Relaxed structures: HfSnS2Se2

Superlattices of HfSnS2Se2 and ZrSnS2Se2 were built with (0001) interfaces. Each has n planes of Hf and then n of Zr, and n was varied. Indices refer to the conventional cell of the ordered crystal (P3m1). Each stands free: its atoms and lattice relaxed, so the two kinds of layer share one in-plane lattice. The two pure crystals are given unstrained, in the same structure.

HfZrSn2S4Se4 (P3m1), 2 + 2 superlattice, relaxed in rev-vdW-DF2 (VASP):
{"group": "P3m1", "cell": {"a": 3.744, "c": 48.464}, "sites": [["Hf", "1a", 0, 0, 0.7184], ["Hf", "1a", 0, 0, 0.9686], ["S", "1b", "1/3", "2/3", 0.2478], ["S", "1b", "1/3", "2/3", 0.4975], ["S", "1b", "1/3", "2/3", 0.7471], ["S", "1b", "1/3", "2/3", 0.9973], ["S", "1c", "2/3", "1/3", 0.1893], ["S", "1c", "2/3", "1/3", 0.439], ["S", "1c", "2/3", "1/3", 0.6896], ["S", "1c", "2/3", "1/3", 0.9399], ["Se", "1a", 0, 0, 0.0606], ["Se", "1a", 0, 0, 0.3104], ["Se", "1a", 0, 0, 0.5601], ["Se", "1a", 0, 0, 0.8103], ["Se", "1b", "1/3", "2/3", 0.1281], ["Se", "1b", "1/3", "2/3", 0.3778], ["Se", "1b", "1/3", "2/3", 0.6275], ["Se", "1b", "1/3", "2/3", 0.8778], ["Sn", "1c", "2/3", "1/3", 0.0943], ["Sn", "1c", "2/3", "1/3", 0.3441], ["Sn", "1c", "2/3", "1/3", 0.5938], ["Sn", "1c", "2/3", "1/3", 0.844], ["Zr", "1a", 0, 0, 0.2185], ["Zr", "1a", 0, 0, 0.4683]]}

ZrSnS2Se2 (P3m1), relaxed in rev-vdW-DF2 (VASP):
{"group": "P3m1", "cell": {"a": 3.753, "c": 12.106}, "sites": [["S", "1a", 0, 0, 0.9903], ["S", "1b", "1/3", "2/3", 0.7568], ["Se", "1a", 0, 0, 0.5113], ["Se", "1c", "2/3", "1/3", 0.2416], ["Sn", "1b", "1/3", "2/3", 0.3764], ["Zr", "1c", "2/3", "1/3", 0.8736]]}
